Relaxed structures: VHfTaC3

One point defect at a time was put into VHfTaC3: Ta-on-V antisite; Hf vacancy. The perfect cell has 24 atoms. Its lattice was held, and the atoms relaxed.

VHfTaC3 (P3m1), relaxed in r2SCAN:
{"group": "P3m1", "cell": {"a": 3.144, "c": 7.587}, "sites": [["C", "1a", 0, 0, 0.5088], ["C", "1b", "1/3", "2/3", 0.8441], ["C", "1c", "2/3", "1/3", 0.1493], ["Hf", "1b", "1/3", "2/3", 0.3225], ["Ta", "1c", "2/3", "1/3", 0.6815], ["V", "1a", 0, 0, 0.9938]]}

A neutral Ta-on-V antisite in VHfTaC3 (P3m1), 24-atom cell, relaxed in r2SCAN:
{"group": "P3m1", "cell": {"a": 6.288, "c": 7.587}, "sites": [["C", "1a", 0, 0, 0.4916], ["C", "1b", "1/3", "2/3", 0.8497], ["C", "1c", "2/3", "1/3", 0.1567], ["C", "3d", 0.169, 0.3381, 0.1598], ["C", "3d", 0.3368, 0.1684, 0.8468], ["C", "3d", 0.5004, 0.0007, 0.4917], ["Hf", "1c", "2/3", "1/3", 0.6768], ["Hf", "3d", 0.1675, 0.335, 0.6737], ["Ta", "1a", 0, 0, 0.0039], ["Ta", "1b", "1/3", "2/3", 0.3196], ["Ta", "3d", 0.3358, 0.1679, 0.3219], ["V", "3d", 0.003, 0.5015, 0.0066]]}

A neutral Ta-on-V antisite in VHfTaC3 (P3m1), 24-atom cell, relaxed in PBEsol:
{"group": "P3m1", "cell": {"a": 6.246, "c": 7.543}, "sites": [["C", "1a", 0, 0, 0.1552], ["C", "1b", "1/3", "2/3", 0.4917], ["C", "1c", "2/3", "1/3", 0.8512], ["C", "3d", 0.1641, 0.3283, 0.8479], ["C", "3d", 0.3329, 0.1664, 0.4919], ["C", "3d", 0.5028, 0.0057, 0.1588], ["Hf", "1a", 0, 0, 0.675], ["Hf", "3d", 0.5008, 0.0016, 0.6739], ["Ta", "1b", "1/3", "2/3", 0.0039], ["Ta", "1c", "2/3", "1/3", 0.3211], ["Ta", "3d", 0.1656, 0.3311, 0.3222], ["V", "3d", 0.3348, 0.1674, 0.0059]]}

A neutral Hf vacancy in VHfTaC3 (P3m1), 24-atom cell, relaxed in r2SCAN:
{"group": "P3m1", "cell": {"a": 6.288, "c": 7.587}, "sites": [["C", "1a", 0, 0, 0.1563], ["C", "1b", "1/3", "2/3", 0.4955], ["C", "1c", "2/3", "1/3", 0.8484], ["C", "3d", 0.0069, 0.5035, 0.1564], ["C", "3d", 0.1648, 0.3296, 0.8568], ["C", "3d", 0.3405, 0.1703, 0.4834], ["Hf", "3d", 0.5009, 0.0017, 0.6757], ["Ta", "1c", "2/3", "1/3", 0.3061], ["Ta", "3d", 0.1632, 0.3265, 0.3324], ["V", "1b", "1/3", "2/3", 0.0206], ["V", "3d", 0.3111, 0.1555, 0.9938]]}

A neutral Hf vacancy in VHfTaC3 (P3m1), 24-atom cell, relaxed in PBEsol:
{"group": "P3m1", "cell": {"a": 6.246, "c": 7.543}, "sites": [["C", "1a", 0, 0, 0.1555], ["C", "1b", "1/3", "2/3", 0.4948], ["C", "1c", "2/3", "1/3", 0.8508], ["C", "3d", 0.0054, 0.5027, 0.1549], ["C", "3d", 0.1647, 0.3294, 0.8567], ["C", "3d", 0.3391, 0.1696, 0.4852], ["Hf", "3d", 0.5008, 0.0017, 0.6754], ["Ta", "1c", "2/3", "1/3", 0.3085], ["Ta", "3d", 0.1638, 0.3277, 0.3306], ["V", "1b", "1/3", "2/3", 0.0171], ["V", "3d", 0.3144, 0.1572, 0.9959]]}
